Relaxed structures: Sn2S3Se

In Sn2S3Se, every Sn atom was replaced by Ti, Ge, Zr or W. Each began in the structure of Sn2S3Se, and the atoms and the lattice relaxed within its symmetry.

Zr2S3Se (P3m1), held on the lattice of Sn2S3Se, relaxed in rev-vdW-DF2 (VASP):
{"group": "P3m1", "cell": {"a": 3.729, "c": 11.915}, "sites": [["S", "1b", "1/3", "2/3", 0.0081], ["S", "1b", "1/3", "2/3", 0.4986], ["S", "1c", "2/3", "1/3", 0.2472], ["Se", "1a", 0, 0, 0.753], ["Zr", "1a", 0, 0, 0.1277], ["Zr", "1c", "2/3", "1/3", 0.6155]]}
